Nd6MnSi2S14 (P3)

The starting structure is Materials Project mp-1220237.

VASP relaxed the atoms and the lattice in PBE, with PBE PAW potentials (Si, S, Mn_pv, Nd_3), a 520 eV cutoff, Gaussian smearing of 0.05 eV and 3×3×4 k-points along the computed cell's own vectors. The spins are collinear and spin–orbit coupling is left out, so no moment has an orbital part. An atom's moment is the part within a sphere round it, so the atoms' moments needn't add up to the cell's. In a test, such moments on V to Ni lay typically 0.2 to 0.4 μB from measured ordered moments.

Computing times, on virtual CPUs of a shared server
Method | k-points | Work | Runs | Total CPU time
PBE (VASP) | 3×3×4 | 1 cell of 23 atoms, relaxed | 2 | 48 min
A total includes any relaxation, mostly from another method's geometry, and further runs for band edges, spin states, other properties or references, whose cells and meshes can differ.

The 4f electrons of Nd are frozen in the core, as in Nd³⁺, so no computed moment includes theirs. By Hund's rules the free ion has 3.27 μB, from spin and orbit together, and a crystal's field can lower that. The PBE formation energy is against the pure elements, each relaxed by the same method. It includes the fitted corrections of Wang et al. (2021) that the Materials Project uses: −0.503 eV for each S. In a test on known compounds, such values lay typically 0.05 eV per atom from measured enthalpies, and over 0.18 in one case of ten. It doesn't show whether the crystal is stable against other compounds.

Property | Method and value
Net spin moment of the 23-atom cell, without the 4f electrons of Nd | PBE gives 5.00 μB
Formation energy | PBE gives −1.916 eV/atom
Volume | PBE gives 22.51 Å³ per atom

In PBE the state given has parallel spins, and a gap at the computed k-points. Its spins started with sizes of 5 μB on Mn. The crystal was relaxed from a start with parallel spins. No other order was tried, so the true one is left open. The relaxation kept the symmetry of the atoms and their starting spins. Any distortions of under 0.02 Å were then averaged out.

The crystal is trigonal, P3 (No. 143), with a = 10.220 Å, c = 5.724 Å. These and the sites are of the conventional cell, and the computed one has 23 atoms.

Element | Site | Position | Spin moment in PBE, without the 4f electrons of Nd (μB)
Si | 1b | 1/3, 2/3, 0.1666 | 0.00
Si | 1c | 2/3, 1/3, 0.6591 | 0.00
S | 1b | 1/3, 2/3, 0.5342 | 0.00
S | 1c | 2/3, 1/3, 0.0272 | 0.00
S | 3d | 0.0854, 0.2456, 0.2742 | 0.03
S | 3d | 0.2458, 0.1626, 0.7531 | 0.03
S | 3d | 0.1131, 0.5908, 0.0213 | 0.00
S | 3d | 0.5226, 0.1127, 0.5155 | 0.00
Mn | 1a | 0, 0, 0.5103 | 4.20
Nd | 3d | 0.1231, 0.3568, 0.7517 | 0.01
Nd | 3d | 0.3566, 0.2331, 0.2465 | 0.01